Relaxed structures: BaAu6Si8

One point defect at a time was put into BaAu6Si8: Au vacancy; Si interstitial; Ne interstitial. The perfect cell has 30 atoms. Its lattice was held, and the atoms relaxed.

BaAu6Si8 (R-3), relaxed in r2SCAN:
{"group": "R-3", "cell": {"a": 9.019, "c": 12.255}, "sites": [["Au", "18f", 0.0872, 0.5374, 0.2534], ["Ba", "3a", 0, 0, 0], ["Si", "6c", 0, 0, 0.2737], ["Si", "18f", 0.0368, 0.2712, 0.7857]]}

BaAu6Si8 (R-3), relaxed in PBEsol:
{"group": "R-3", "cell": {"a": 8.929, "c": 12.204}, "sites": [["Au", "18f", 0.0912, 0.5359, 0.2544], ["Ba", "3a", 0, 0, 0], ["Si", "6c", 0, 0, 0.2702], ["Si", "18f", 0.0358, 0.2744, 0.7857]]}

A neutral Au vacancy in BaAu6Si8 (R-3), 30-atom cell, relaxed in r2SCAN:
29
Lattice="-9.0186 0 0 4.5093 -7.8103 0 0 5.2069 8.17" pbc="T T T"
Si 0.008 -5.27 0.696
Au -4.427 -4.569 0.931
Au -6.205 -1.634 0.933
Au -2.84 -1.569 0.963
Si -0.888 -3.126 1.449
Si 2.278 -5.475 1.49
Si -5.818 0.764 1.537
Si -3.108 -6.006 2.597
Si 0.916 -2.121 2.591
Si -2.249 0.285 2.627
Au -2.839 -3.552 3.042
Au 2.887 -3.585 3.088
Au -4.54 -0.674 3.127
Si 0.015 -0.051 3.384
Ba 0.028 -5.169 4.109
Si -4.511 -2.575 4.816
Au -7.423 0.999 5.07
Au -1.712 0.766 5.158
Au -0.143 -1.818 5.276
Si -2.247 -2.964 5.405
Si -1.399 3.379 5.528
Si -5.398 -0.448 5.551
Si 1.37 -3.341 6.706
Si -3.623 0.547 6.694
Si -6.813 2.908 6.704
Au 1.713 -0.892 7.204
Au -0.099 1.9 7.191
Si -4.519 2.636 7.427
Ba -4.457 -2.581 8.139

A neutral Au vacancy in BaAu6Si8 (R-3), 30-atom cell, relaxed in PBEsol:
29
Lattice="-8.9287 0 0 4.4644 -7.7325 0 0 5.155 8.1357" pbc="T T T"
Si -0.011 -5.225 0.701
Au -4.359 -4.498 0.918
Au -6.139 -1.665 0.93
Au -2.85 -1.551 0.945
Si 2.267 -5.412 1.484
Si -0.903 -3.083 1.458
Si -5.774 0.725 1.516
Si -3.068 -5.912 2.587
Si 0.916 -2.13 2.617
Si -2.267 0.274 2.62
Au 2.905 -3.563 3.082
Au -2.836 -3.47 3.057
Au -4.524 -0.709 3.118
Si 0.009 -0.034 3.325
Ba 0.022 -5.128 4.088
Si -4.467 -2.556 4.846
Au -7.383 1.013 5.04
Au -1.664 0.736 5.125
Au -0.06 -1.785 5.193
Si -2.185 -2.875 5.41
Si -5.365 -0.417 5.519
Si -1.388 3.3 5.503
Si 1.368 -3.289 6.668
Si -3.552 0.501 6.664
Si -6.767 2.893 6.672
Au 1.698 -0.847 7.182
Au -0.108 1.865 7.182
Si -4.474 2.599 7.362
Ba -4.426 -2.56 8.122

A neutral Si interstitial in BaAu6Si8 (R-3), 30-atom cell, relaxed in r2SCAN:
31
Lattice="-9.0186 0 0 4.5093 -7.8103 0 0 5.2069 8.17" pbc="T T T"
Ba -0.003 -0.035 0.019
Si 0.021 -5.201 0.771
Au -2.859 -1.643 0.933
Au -4.506 -4.417 0.961
Au -6.059 -1.593 0.97
Si -1.561 -6.876 1.251
Si 2.306 -5.444 1.385
Si -0.836 -3.056 1.46
Si -2.181 0.319 2.432
Si -3.221 -5.909 2.615
Si 0.917 -2.132 2.826
Au 2.86 -3.69 3.133
Au -2.779 -3.503 3.136
Si -6.401 -0.388 3.21
Si -0.049 0.036 3.386
Au -3.996 -0.772 3.489
Ba -4.549 2.569 4.059
Si -4.547 -2.764 4.932
Au -1.792 0.917 4.992
Au -0.073 -1.962 5.096
Au -7.387 1.033 5.121
Si -2.286 -2.949 5.596
Si -1.472 3.299 5.576
Si -5.452 -0.642 5.655
Si 1.334 -3.391 6.713
Si -3.706 0.495 6.718
Si -6.847 2.856 6.774
Au -1.731 -0.935 7.091
Au 1.59 -0.968 7.2
Au -0.113 1.874 7.214
Si -4.548 2.614 7.375

A neutral Si interstitial in BaAu6Si8 (R-3), 30-atom cell, relaxed in PBEsol:
31
Lattice="-8.9287 0 0 4.4644 -7.7325 0 0 5.155 8.1357" pbc="T T T"
Ba -0.002 -0.039 0.013
Si 0.01 -5.147 0.819
Au -2.913 -1.603 0.93
Au -4.404 -4.324 0.967
Au -6.028 -1.642 0.979
Si -1.528 -6.861 1.269
Si 2.321 -5.337 1.347
Si -0.895 -3.013 1.432
Si -2.153 0.332 2.349
Si -3.175 -5.824 2.594
Si 0.9 -2.139 2.747
Au 2.853 -3.645 3.138
Au -2.76 -3.43 3.15
Si -6.267 -0.451 3.246
Si -0.035 0.028 3.315
Au -3.863 -0.73 3.572
Ba -4.513 2.55 4.042
Si -4.52 -2.734 4.947
Au -1.78 0.852 4.939
Au -0.045 -1.918 5.035
Au -7.336 1.026 5.065
Si -1.486 3.229 5.546
Si -2.244 -2.903 5.588
Si -5.417 -0.628 5.688
Si 1.311 -3.324 6.674
Si -3.63 0.473 6.707
Si -6.831 2.813 6.752
Au -1.649 -0.935 7.087
Au 1.538 -0.912 7.174
Au -0.163 1.808 7.165
Si -4.523 2.592 7.3

A neutral Ne interstitial in BaAu6Si8 (R-3), 30-atom cell, relaxed in r2SCAN:
31
Lattice="-9.0186 0 0 4.5093 -7.8103 0 0 5.2069 8.17" pbc="T T T"
Ba 0.022 -0.048 0.014
Si 0.012 -5.235 0.727
Au -2.913 -1.536 0.889
Au -4.418 -4.476 1.016
Au -6.163 -1.72 1.049
Si 2.295 -5.407 1.348
Si -1.003 -3.153 1.439
Si -5.856 0.71 1.399
Si -2.232 0.369 2.443
Si -3.14 -6.03 2.502
Si 0.771 -2.213 2.562
Au 2.824 -3.668 3.119
Au -2.792 -3.514 3.142
Au -4.176 -0.73 3.277
Si -0.105 -0.022 3.289
Ne -6.686 -0.744 3.866
Ba -4.561 2.525 4.079
Si -4.498 -2.673 4.866
Au -7.748 1.512 4.95
Au -0.037 -1.975 4.991
Au -1.725 0.919 5.031
Si -1.461 3.381 5.543
Si -2.252 -2.934 5.62
Si -5.152 -0.582 5.795
Si 1.327 -3.311 6.667
Si -3.461 0.526 6.821
Si -6.811 2.864 6.778
Au 1.733 -0.764 7.027
Au -1.538 -1.038 7.167
Au -0.161 1.925 7.257
Si -4.529 2.597 7.418

A neutral Ne interstitial in BaAu6Si8 (R-3), 30-atom cell, relaxed in PBEsol:
31
Lattice="-8.9287 0 0 4.4644 -7.7325 0 0 5.155 8.1357" pbc="T T T"
Ba -8.91 -0.025 0
Si 0.014 -5.165 0.764
Au -2.955 -1.485 0.898
Au -4.292 -4.395 1.016
Au -6.092 -1.759 1.053
Si 2.325 -5.306 1.275
Si -1.057 -3.09 1.393
Si -5.736 0.653 1.457
Si -2.195 0.407 2.396
Si -3.052 -5.949 2.519
Si 0.762 -2.23 2.503
Au 2.852 -3.688 3.117
Au -2.769 -3.427 3.166
Si -0.069 -0.023 3.233
Au -4.144 -0.649 3.289
Ne -6.644 -0.904 3.89
Ba -4.508 2.541 4.068
Si -4.469 -2.611 4.873
Au -0.103 -1.949 4.919
Au -1.727 0.855 4.955
Au -7.62 1.411 4.95
Si -1.471 3.337 5.524
Si -2.248 -2.931 5.643
Si -5.125 -0.473 5.747
Si 1.299 -3.216 6.635
Si -3.369 0.51 6.818
Si -6.793 2.787 6.799
Au 1.667 -0.716 6.975
Au -1.472 -1.064 7.172
Au -0.242 1.869 7.185
Si -4.477 2.581 7.344
